Computed properties of Ge5SSe2Te2 (R3m)

The starting structure is that of GeSe (Fm-3m), with 2/5 of the Se replaced by Te and 1/5 of the Se replaced by S in one ordered arrangement.

How was it computed?
We optimised the atoms and lattice with plane-wave PBEsol in Quantum ESPRESSO, keeping the symmetry. For comparison we relaxed it with the machine-learned potential SevenNet-0.

Computing times, on virtual CPUs of a shared server
Method | k-points | One run
PBEsol (Quantum ESPRESSO) | 7×7×7 | 2.2 min on 8 CPUs
LAK (VASP) | 7×7×7 | not given
SevenNet-0 | n/a | under 1 s on 1 CPU
One run is the wall time to compute the 10-atom cell from scratch, at fixed geometry with those k-points, plus any analysis of its bands, orbitals and charges, which differs between methods.

Spin-orbit coupling is left out of the properties listed below, though the crystal holds Te. The formation energy's elemental references include the S8 molecule.

Where are the atoms?
{"space_group": "R3m (No. 160, hexagonal axes)", "abc_angstrom": [3.991, 3.991, 50.038], "angles": [90, 90, 120], "sites": [["S", "3a", 0, 0, 0.3002], ["Ge", "3a", 0, 0, 0.9906], ["Ge", "3a", 0, 0, 0.5984], ["Ge", "3a", 0, 0, 0.2001], ["Ge", "3a", 0, 0, 0.8023], ["Ge", "3a", 0, 0, 0.3962], ["Se", "3a", 0, 0, 0.9044], ["Se", "3a", 0, 0, 0.5062], ["Te", "3a", 0, 0, 0.1038], ["Te", "3a", 0, 0, 0.6977]]}

What is known of its stability?
At 0 K, SevenNet-0 finds almost no stiffness against one strain.

What does the calculation predict?
Property | Method and value
Band gap (eV) | PBEsol gives 0.24
Formation energy (eV/atom) | PBEsol gives −0.176, SevenNet-0 gives −0.167
Volume per atom (Å³) | PBEsol gives 23.00, SevenNet-0 gives 25.79